Relaxed structures: Ta5Si3

In Ta5Si3, one Si atom in 12 (9-fold site) was replaced by Cr or Pd. All runs used one cell of 32 atoms, in which the atoms and the lattice relaxed.

Cr substituting for Si (9-fold site) in Ta5Si3 (Fmmm), 1 in 12, relaxed in r2SCAN:
{"group": "Cmm2", "cell": {"a": 9.236, "b": 11.929, "c": 9.22}, "sites": [["Cr", "2b", 0, 0.5, 0.1031], ["Si", "2a", 0, 0, 0.6215], ["Si", "2a", 0, 0, 0.8807], ["Si", "2b", 0, 0.5, 0.3721], ["Si", "4c", 0.25, 0.25, 0.0005], ["Si", "4c", 0.25, 0.25, 0.5], ["Si", "4d", 0.1287, 0.5, 0.7519], ["Si", "4d", 0.1306, 0, 0.2519], ["Ta", "4d", 0.2483, 0, 0.0016], ["Ta", "4d", 0.2499, 0.5, 0.5025], ["Ta", "4e", 0, 0.1493, 0.0876], ["Ta", "4e", 0, 0.1501, 0.4166], ["Ta", "4e", 0, 0.3465, 0.9166], ["Ta", "4e", 0, 0.3519, 0.5821], ["Ta", "8f", 0.1654, 0.3508, 0.251], ["Ta", "8f", 0.1667, 0.149, 0.749]]}

Cr substituting for Si (9-fold site) in Ta5Si3 (Fmmm), 1 in 12, relaxed in PBEsol:
{"group": "Cmm2", "cell": {"a": 9.199, "b": 11.868, "c": 9.194}, "sites": [["Cr", "2b", 0, 0.5, 0.1099], ["Si", "2a", 0, 0, 0.6207], ["Si", "2a", 0, 0, 0.8813], ["Si", "2b", 0, 0.5, 0.3744], ["Si", "4c", 0.25, 0.25, 0.0003], ["Si", "4c", 0.25, 0.25, 0.4999], ["Si", "4d", 0.1296, 0.5, 0.7512], ["Si", "4d", 0.1311, 0, 0.2514], ["Ta", "4d", 0.2493, 0, 0.0008], ["Ta", "4d", 0.2499, 0, 0.5025], ["Ta", "4e", 0, 0.1496, 0.0876], ["Ta", "4e", 0, 0.1505, 0.4159], ["Ta", "4e", 0, 0.3475, 0.9166], ["Ta", "4e", 0, 0.3509, 0.5829], ["Ta", "8f", 0.1648, 0.3506, 0.2501], ["Ta", "8f", 0.1659, 0.1497, 0.7487]]}

Cr substituting for Si (9-fold site) in Ta5Si3 (Fmmm), 1 in 12, relaxed in HSE06:
{"group": "Cmm2", "cell": {"a": 9.234, "b": 11.959, "c": 9.187}, "sites": [["Cr", "2b", 0, 0.5, 0.0903], ["Si", "2a", 0, 0, 0.6215], ["Si", "2a", 0, 0, 0.8807], ["Si", "2b", 0, 0.5, 0.3684], ["Si", "4c", 0.25, 0.25, 0.0012], ["Si", "4c", 0.25, 0.25, 0.5002], ["Si", "4d", 0.1283, 0.5, 0.7537], ["Si", "4d", 0.1306, 0, 0.2532], ["Ta", "4d", 0.2479, 0, 0.0039], ["Ta", "4d", 0.249, 0.5, 0.5025], ["Ta", "4e", 0, 0.1491, 0.0879], ["Ta", "4e", 0, 0.1501, 0.4175], ["Ta", "4e", 0, 0.344, 0.9154], ["Ta", "4e", 0, 0.3531, 0.582], ["Ta", "8f", 0.1651, 0.3505, 0.2514], ["Ta", "8f", 0.1674, 0.1483, 0.7497]]}

Cr substituting for Si (9-fold site) in Ta5Si3 (Fmmm), 1 in 12, relaxed in HISS:
{"group": "Cmm2", "cell": {"a": 9.205, "b": 11.932, "c": 9.153}, "sites": [["Cr", "2b", 0, 0.5, 0.0868], ["Si", "2a", 0, 0, 0.6218], ["Si", "2a", 0, 0, 0.8804], ["Si", "2b", 0, 0.5, 0.3675], ["Si", "4c", 0.25, 0.25, 0.0014], ["Si", "4c", 0.25, 0.25, 0.5004], ["Si", "4d", 0.128, 0.5, 0.7544], ["Si", "4d", 0.1302, 0, 0.2534], ["Ta", "4d", 0.2476, 0, 0.0042], ["Ta", "4d", 0.2489, 0.5, 0.5026], ["Ta", "4e", 0, 0.1491, 0.0877], ["Ta", "4e", 0, 0.1499, 0.4179], ["Ta", "4e", 0, 0.3432, 0.914], ["Ta", "4e", 0, 0.3535, 0.5821], ["Ta", "8f", 0.1653, 0.3504, 0.2517], ["Ta", "8f", 0.1674, 0.1482, 0.75]]}

Pd substituting for Si (9-fold site) in Ta5Si3 (Fmmm), 1 in 12, relaxed in r2SCAN:
{"group": "Cmm2", "cell": {"a": 9.242, "b": 11.935, "c": 9.254}, "sites": [["Pd", "2b", 0, 0.5, 0.1216], ["Si", "2a", 0, 0, 0.621], ["Si", "2a", 0, 0, 0.8794], ["Si", "2b", 0, 0.5, 0.3756], ["Si", "4c", 0.25, 0.25, 0.001], ["Si", "4c", 0.25, 0.25, 0.5019], ["Si", "4d", 0.1289, 0.5, 0.7511], ["Si", "4d", 0.1315, 0, 0.2494], ["Ta", "4d", 0.248, 0, 0.998], ["Ta", "4d", 0.2498, 0, 0.5011], ["Ta", "4e", 0, 0.1492, 0.4157], ["Ta", "4e", 0, 0.1492, 0.0846], ["Ta", "4e", 0, 0.3453, 0.9094], ["Ta", "4e", 0, 0.3514, 0.5821], ["Ta", "8f", 0.1651, 0.1495, 0.7495], ["Ta", "8f", 0.1678, 0.3469, 0.254]]}

Pd substituting for Si (9-fold site) in Ta5Si3 (Fmmm), 1 in 12, relaxed in PBEsol:
{"group": "Cmm2", "cell": {"a": 9.208, "b": 11.887, "c": 9.217}, "sites": [["Pd", "2b", 0, 0.5, 0.1215], ["Si", "2a", 0, 0, 0.6205], ["Si", "2a", 0, 0, 0.8801], ["Si", "2b", 0, 0.5, 0.3762], ["Si", "4c", 0.25, 0.25, 0.0008], ["Si", "4c", 0.25, 0.25, 0.502], ["Si", "4d", 0.1294, 0.5, 0.751], ["Si", "4d", 0.1321, 0, 0.2494], ["Ta", "4d", 0.2484, 0, 0.9983], ["Ta", "4d", 0.2499, 0, 0.501], ["Ta", "4e", 0, 0.1495, 0.4153], ["Ta", "4e", 0, 0.1496, 0.0851], ["Ta", "4e", 0, 0.345, 0.9093], ["Ta", "4e", 0, 0.351, 0.5824], ["Ta", "8f", 0.1649, 0.1498, 0.7495], ["Ta", "8f", 0.1673, 0.3466, 0.2537]]}

Pd substituting for Si (9-fold site) in Ta5Si3 (Fmmm), 1 in 12, relaxed in HSE06:
{"group": "Cmm2", "cell": {"a": 9.232, "b": 11.938, "c": 9.24}, "sites": [["Pd", "2b", 0, 0.5, 0.122], ["Si", "2a", 0, 0, 0.6208], ["Si", "2a", 0, 0, 0.8796], ["Si", "2b", 0, 0.5, 0.375], ["Si", "4c", 0.25, 0.25, 0.001], ["Si", "4c", 0.25, 0.25, 0.5017], ["Si", "4d", 0.129, 0.5, 0.7512], ["Si", "4d", 0.1318, 0, 0.2494], ["Ta", "4d", 0.2478, 0, 0.998], ["Ta", "4d", 0.2498, 0, 0.5011], ["Ta", "4e", 0, 0.1492, 0.0847], ["Ta", "4e", 0, 0.1493, 0.4155], ["Ta", "4e", 0, 0.3456, 0.9099], ["Ta", "4e", 0, 0.3514, 0.5822], ["Ta", "8f", 0.165, 0.1496, 0.7496], ["Ta", "8f", 0.1677, 0.3469, 0.2537]]}

Pd substituting for Si (9-fold site) in Ta5Si3 (Fmmm), 1 in 12, relaxed in HISS:
{"group": "Cmm2", "cell": {"a": 9.201, "b": 11.906, "c": 9.211}, "sites": [["Pd", "2b", 0, 0.5, 0.1222], ["Si", "2a", 0, 0, 0.621], ["Si", "2a", 0, 0, 0.8793], ["Si", "2b", 0, 0.5, 0.3748], ["Si", "4c", 0.25, 0.25, 0.0011], ["Si", "4c", 0.25, 0.25, 0.5017], ["Si", "4d", 0.1288, 0.5, 0.7512], ["Si", "4d", 0.1316, 0, 0.2494], ["Ta", "4d", 0.2476, 0, 0.9978], ["Ta", "4d", 0.2498, 0, 0.5012], ["Ta", "4e", 0, 0.1491, 0.0846], ["Ta", "4e", 0, 0.1492, 0.4156], ["Ta", "4e", 0, 0.3456, 0.9098], ["Ta", "4e", 0, 0.3516, 0.5821], ["Ta", "8f", 0.165, 0.1495, 0.7496], ["Ta", "8f", 0.1678, 0.3469, 0.2538]]}
